Relaxed structures: CoNi

In CoNi, every Co atom was replaced by Mn, Fe or Rh. Each began in the structure of CoNi, and the atoms and the lattice relaxed within its symmetry.

CoNi (R-3m), spin-polarized, relaxed in rVV10 (VASP):
{"group": "R-3m", "cell": {"a": 2.492, "c": 12.314}, "sites": [["Co", "3b", 0, 0, 0.5], ["Ni", "3a", 0, 0, 0]]}

CoNi (R-3m), spin-polarized, relaxed in WC (SIESTA):
{"group": "R-3m", "cell": {"a": 2.445, "c": 12.073}, "sites": [["Co", "3b", 0, 0, 0.5], ["Ni", "3a", 0, 0, 0]]}

MnNi (R-3m), not the ground state, relaxed in rVV10 (VASP) (doubtful):
{"group": "R-3m", "cell": {"a": 2.466, "c": 12.389}, "sites": [["Mn", "3b", 0, 0, 0.5], ["Ni", "3a", 0, 0, 0]]}

MnNi (R-3m), not the ground state, relaxed in WC (SIESTA) (doubtful):
{"group": "R-3m", "cell": {"a": 2.423, "c": 12.158}, "sites": [["Mn", "3b", 0, 0, 0.5], ["Ni", "3a", 0, 0, 0]]}

FeNi (R-3m), spin-polarized, relaxed in rVV10 (VASP):
{"group": "R-3m", "cell": {"a": 2.524, "c": 12.455}, "sites": [["Fe", "3b", 0, 0, 0.5], ["Ni", "3a", 0, 0, 0]]}

FeNi (R-3m), spin-polarized, relaxed in WC (SIESTA):
{"group": "R-3m", "cell": {"a": 2.479, "c": 12.214}, "sites": [["Fe", "3b", 0, 0, 0.5], ["Ni", "3a", 0, 0, 0]]}

RhNi (R-3m), spin-polarized, relaxed in PBEsol (Quantum ESPRESSO):
{"group": "R-3m", "cell": {"a": 2.609, "c": 12.447}, "sites": [["Ni", "3a", 0, 0, 0], ["Rh", "3b", 0, 0, 0.5]]}

RhNi (R-3m), spin-polarized, relaxed in rVV10 (VASP):
{"group": "R-3m", "cell": {"a": 2.666, "c": 12.737}, "sites": [["Ni", "3a", 0, 0, 0], ["Rh", "3b", 0, 0, 0.5]]}

RhNi (R-3m), spin-polarized, relaxed in WC (SIESTA):
{"group": "R-3m", "cell": {"a": 2.614, "c": 12.468}, "sites": [["Ni", "3a", 0, 0, 0], ["Rh", "3b", 0, 0, 0.5]]}

RhNi (R-3m), held on the lattice of CoNi, spin-polarized, relaxed in PBEsol (Quantum ESPRESSO):
{"group": "R-3m", "cell": {"a": 2.443, "c": 12.057}, "sites": [["Ni", "3a", 0, 0, 0], ["Rh", "3b", 0, 0, 0.5]]}

RhNi (R-3m), held on the lattice of CoNi, spin-polarized, relaxed in rVV10 (VASP):
{"group": "R-3m", "cell": {"a": 2.492, "c": 12.313}, "sites": [["Ni", "3a", 0, 0, 0], ["Rh", "3b", 0, 0, 0.5]]}

RhNi (R-3m), held on the lattice of CoNi, spin-polarized, relaxed in WC (SIESTA):
{"group": "R-3m", "cell": {"a": 2.445, "c": 12.073}, "sites": [["Ni", "3a", 0, 0, 0], ["Rh", "3b", 0, 0, 0.5]]}
